Relaxed structures: CdZnSSe

In CdZnSSe, one S atom in 9 was replaced by P or Br. All runs used one cell of 36 atoms, in which the atoms and the lattice relaxed.

P substituting for S in CdZnSSe (P3m1), 1 in 9, spin-polarized, relaxed in PBEsol (VASP):
{"group": "R3m", "cell": {"a": 12.114, "c": 20.042}, "sites": [["Cd", "9b", 0.2166, 0.1083, 0.0008], ["Cd", "9b", 0.2215, 0.4429, 0.0032], ["Cd", "9b", 0.2222, 0.4444, 0.3342], ["P", "3a", 0, 0, 0.0493], ["S", "3a", 0, 0, 0.3813], ["S", "3a", 0, 0, 0.7137], ["S", "18c", 0.0006, 0.3352, 0.3809], ["Se", "9b", 0.2219, 0.4438, 0.5359], ["Se", "9b", 0.2219, 0.4438, 0.8721], ["Se", "9b", 0.2219, 0.4438, 0.203], ["Zn", "3a", 0, 0, 0.1629], ["Zn", "3a", 0, 0, 0.4968], ["Zn", "3a", 0, 0, 0.8295], ["Zn", "18c", 0.0015, 0.3336, 0.8297]]}

Br substituting for S in CdZnSSe (P3m1), 1 in 9, relaxed in PBEsol (VASP):
{"group": "R3m", "cell": {"a": 12.201, "c": 20.214}, "sites": [["Br", "3a", 0, 0, 0.0487], ["Cd", "9b", 0.21, 0.42, 0.6627], ["Cd", "9b", 0.2218, 0.1109, 0.3349], ["Cd", "9b", 0.2219, 0.111, 0.6686], ["S", "3a", 0, 0, 0.3807], ["S", "3a", 0, 0, 0.7144], ["S", "18c", 0.0019, 0.3351, 0.0485], ["Se", "9b", 0.2207, 0.4414, 0.8705], ["Se", "9b", 0.221, 0.1105, 0.5373], ["Se", "9b", 0.2222, 0.4444, 0.5345], ["Zn", "3a", 0, 0, 0.1787], ["Zn", "3a", 0, 0, 0.4961], ["Zn", "3a", 0, 0, 0.829], ["Zn", "18c", 0.0029, 0.335, 0.1635]]}
